Crystal record: PbCd3SeTe3 (Pmm2)

The starting structure is that of Cd4SeTe3 (Pmm2), with 1/4 of the Cd replaced by Pb in one ordered arrangement.

We optimised the atoms and lattice with plane-wave HSE06 in VASP, keeping the symmetry. We then ran GLLB-SC (GPAW) on the result. For comparison we relaxed it with r2SCAN (VASP) and the machine-learned potential PET-OMat-S.

Computing times, on virtual CPUs of a shared Intel Xeon server
Method | k-points | One run
HSE06 (VASP) | 4×2×3 | not given
r2SCAN (VASP) | 6×3×4 | not given
GLLB-SC (GPAW) | 6×3×4 | 1.8 min on 2 CPUs
HLE17 (VASP) | 6×3×4 | not given
B3LYP (PySCF) | 3×2×2 | not given
PET-OMat-S | n/a | under 1 s on 1 CPU
One run is the wall time to compute the 8-atom cell from scratch, at fixed geometry with those k-points, plus any analysis of its bands, orbitals and charges, which differs between methods. Semilocal runs correct the energies, forces and stresses of HSE06 (VASP) for a coarse k-mesh, and a single run's time leaves them out.

Spin-orbit coupling is left out of the properties listed below, though the crystal holds Pb and Te. The HSE06 k-mesh is coarse, which can put its gap about 0.05 eV off.

Band gap (eV): HSE06 gives 1.70, r2SCAN gives 1.37, GLLB-SC gives 1.88
Formation energy (eV/atom): HSE06 gives −0.520, r2SCAN gives −0.515, PET-OMat-S gives −0.433
Volume per atom (Å³): HSE06 gives 36.52, r2SCAN gives 36.43, PET-OMat-S gives 37.52
Harmonic-mean electron mass (m_e): HSE06 gives 0.271, r2SCAN gives 0.272

In HSE06 the gap is indirect. HLE17 in the program VASP disagrees on the harmonic-mean electron mass, giving 0.495 m_e. LDA in the program GPAW disagrees on the band gap, giving 0.89 eV.

At 0 K, PET-OMat-S finds it unstable against strain.

data_PbCd3SeTe3
_symmetry_space_group_name_H-M 'Pmm2'
_symmetry_Int_Tables_number 25
_cell_length_a 4.71
_cell_length_b 9.253
_cell_length_c 6.704
_cell_angle_alpha 90
_cell_angle_beta 90
_cell_angle_gamma 90
loop_
_atom_site_label
_atom_site_fract_x
_atom_site_fract_y
_atom_site_fract_z
Se1 0.5 0 0.7046
Cd1 0.5 0.2532 0.5072
Cd2 0 0.5 0.0115
Te1 0 0.2575 0.269
Te2 0.5 0.5 0.7667
Pb1 0 0 0.9648